Relaxed structures: Ba2LaAg3O7

The amount of N in Ba2LaAg3O7 was varied, by putting it in place of one O atom (site 1 of 4) in cells of 26 and 13 atoms. In each cell the atoms and the lattice relaxed.

Ba2LaAg3O7 (Pmmm), relaxed in PBE (VASP):
{"group": "Pmmm", "cell": {"a": 4.054, "b": 4.225, "c": 12.47}, "sites": [["Ag", "1f", 0.5, 0.5, 0], ["Ag", "2t", 0.5, 0.5, 0.3561], ["Ba", "2q", 0, 0, 0.1797], ["La", "1c", 0, 0, 0.5], ["O", "1b", 0.5, 0, 0], ["O", "2r", 0, 0.5, 0.3822], ["O", "2s", 0.5, 0, 0.375], ["O", "2t", 0.5, 0.5, 0.1633]]}

N substituting for O (site 1 of 4) in Ba2LaAg3O7 (Pmmm), 7.14% N, relaxed in PBE (VASP):
26
Lattice="4.0574 -4.231 0 4.0574 4.231 0 -4.0574 0 12.4587" pbc="T T T"
O 2.029 0.013 0.051
O 6.086 -0.013 0.051
O 2.029 -2.115 2.017
O 2.029 2.115 2.019
Ba 0 0 2.206
Ba 4.057 0 2.206
Ag 2.029 -2.115 4.419
Ag 2.029 2.115 4.423
O 2.029 0.002 4.671
O 6.086 -0.002 4.671
O 4.061 -2.115 4.786
O 4.054 2.115 4.786
La 0 0 6.229
La 4.057 0 6.229
O 0.003 -2.115 7.724
O -0.003 2.115 7.724
O -2.029 0.026 7.77
O 2.029 -0.026 7.77
Ag 2.029 -2.115 7.976
Ag 2.029 2.115 8.172
Ba 0 0 10.204
Ba 4.057 0 10.204
O 2.029 -2.115 10.4
N 2.029 2.115 10.408
Ag 2.029 -2.115 12.433
Ag 2.029 2.115 12.413

N substituting for O (site 1 of 4) in Ba2LaAg3O7 (Pmmm), 14.3% N, relaxed in PBE (VASP):
13
Lattice="-4.0649 0 0 0 -4.2358 0 0 0 12.4383" pbc="T T T"
O -2.032 0 0.078
O -2.032 -2.118 2.005
Ba 0 0 2.207
Ag -2.032 -2.118 4.418
O 0 -2.118 4.75
O -2.032 0 4.683
La 0 0 6.212
O 0 -2.118 7.685
O -2.032 0 7.778
Ag -2.032 -2.118 8.111
Ba 0 0 10.162
N -2.032 -2.118 10.38
Ag -2.032 -2.118 12.378
